Computed properties of Nb4Co4InGa (Pmc21)

This crystal was built from Nb2Co2In (P4/mbm) by making a 2 + 2 superlattice of In and Ga (100) planes (on the ordered crystal's own axes).

r2SCAN: meta-GGA DFT (VASP), gave the structure
PBEsol: plane-wave DFT (VASP), relaxed for itself
MACE-MPA-0: machine-learned potential, relaxed for itself

Computing times, on virtual CPUs of a shared Intel Xeon server
Method | k-points | One run
r2SCAN (VASP) | 11×5×3 | 6.7 min on 16 CPUs
PBEsol (VASP) | 11×5×3 | 3.1 min on 12 CPUs
MACE-MPA-0 | n/a | 1 s on 1 CPU
One run is the wall time to compute the 20-atom cell from scratch, at fixed geometry with those k-points, plus any analysis of its bands, orbitals and charges, which differs between methods.

A machine-learned potential finds that this structure, once disturbed, distorts and gains at least 7 meV per atom. The properties listed below are for a state with no moment on Co. The density of states is a broadened average over interpolated bands, and can be 20% or more from the value at the Fermi level itself.

The crystal is orthorhombic (Pmc21). Its primitive cell in POSCAR format:
Nb4Co4InGa
1.0
0 -3.072 0
-6.903 0 0
0 0 -13.8283
Co Nb Ga In
8 8 2 2
Direct
0.5 0.8738 0.8155
0.5 0.8728 0.3112
0.5 0.13 0.6905
0.5 0.1251 0.1829
0.5 0.3738 0.9345
0.5 0.3728 0.4388
0.5 0.6251 0.5671
0.5 0.63 0.0595
0 0.6758 0.9133
0 0.667 0.4148
0 0.3405 0.5956
0 0.3151 0.0773
0 0.1758 0.8367
0 0.167 0.3352
0 0.8151 0.6727
0 0.8405 0.1544
0.5 0.9992 0.9952
0.5 0.4992 0.7548
0.5 0.0007 0.5044
0.5 0.5007 0.2456

Property | r2SCAN | PBEsol | MACE-MPA-0
Formation energy (eV/atom) | −0.132 | −0.225 | −0.186
Volume per atom (Å³) | 14.66 | 14.40 | 14.97
Bulk modulus (GPa) | n/a | n/a | 189
Density of states within 0.4 eV of E_F (states/eV per atom) | 0.62 | 0.66 | n/a

It has no band gap in r2SCAN, and the states at the Fermi level are mainly Co d and Nb d.

At 0 K, MACE-MPA-0 finds it unstable, with imaginary vibration in a supercell of 40 atoms (down to 134i cm⁻¹).